Relaxed structures: Sn4S5Se3

In a sheet of Sn4S5Se3, every Sn atom was replaced by Ge, Zr or Hf. Each began in the structure of Sn4S5Se3, and the atoms and the in-plane lattice relaxed within its symmetry.

A sheet of Sn4S5Se3, relaxed in PBEsol (Quantum ESPRESSO):
12
Lattice="3.7061 0 0 0 12.8127 0 0 0 16.2205" pbc="T T F"
Se 0 2.114 6.467
S 1.853 5.378 6.596
S 0 8.561 6.657
S 1.853 11.698 6.691
Sn 1.853 3.253 8.056
Sn 0 6.416 8.068
Sn 1.853 9.571 8.147
Sn 0 12.792 8.13
S 0 4.307 9.513
S 1.853 7.423 9.553
Se 1.853 1.127 9.711
Se 0 10.643 9.765

A sheet of Ge4S5Se3, relaxed in PBEsol (Quantum ESPRESSO):
12
Lattice="3.4667 0 0 0 11.9386 0 0 0 16.123" pbc="T T F"
Se 0 1.987 6.519
S 1.733 4.997 6.654
S 0 7.953 6.664
S 1.733 10.882 6.682
Ge 0 5.98 8.039
Ge 0 11.902 8.031
Ge 1.733 3.057 8.062
Ge 1.733 8.901 8.051
S 0 4.039 9.423
S 1.733 6.94 9.422
Se 1.733 1.04 9.568
Se 0 9.922 9.595

A sheet of Zr4S5Se3, relaxed in PBEsol (Quantum ESPRESSO):
12
Lattice="3.6748 0 0 0 12.7051 0 0 0 16.3624" pbc="T T F"
Se 0 2.09 6.536
S 1.837 5.329 6.697
S 0 8.495 6.753
S 1.837 11.617 6.787
Zr 1.837 3.225 8.13
Zr 0 6.359 8.14
Zr 1.837 9.495 8.195
Zr 0 12.685 8.168
S 0 4.24 9.553
S 1.837 7.367 9.598
Se 1.837 1.11 9.766
Se 0 10.571 9.821

A sheet of Hf4S5Se3, relaxed in PBEsol (Quantum ESPRESSO) (doubtful):
12
Lattice="3.6562 0 0 0 12.6405 0 0 0 16.3498" pbc="T T F"
Se 0 2.077 6.535
S 1.828 5.303 6.691
S 0 8.454 6.75
S 1.828 11.557 6.789
Hf 1.828 3.209 8.118
Hf 0 6.327 8.13
Hf 1.828 9.446 8.193
Hf 0 12.621 8.172
S 0 4.222 9.538
S 1.828 7.326 9.584
Se 1.828 1.108 9.756
Se 0 10.513 9.812

A sheet of Ge4S5Se3, held on the lattice of Sn4S5Se3, relaxed in PBEsol (Quantum ESPRESSO):
12
Lattice="3.7062 0 0 0 12.8128 0 0 0 16.2205" pbc="T T F"
Se 0 2.145 6.623
S 1.853 5.383 6.752
S 0 8.531 6.811
S 1.853 11.682 6.838
Ge 1.853 3.291 8.044
Ge 0 6.418 8.083
Ge 0 12.777 8.129
Ge 1.853 9.546 8.15
S 0 4.335 9.365
S 1.853 7.435 9.409
Se 1.853 1.117 9.544
Se 0 10.623 9.604
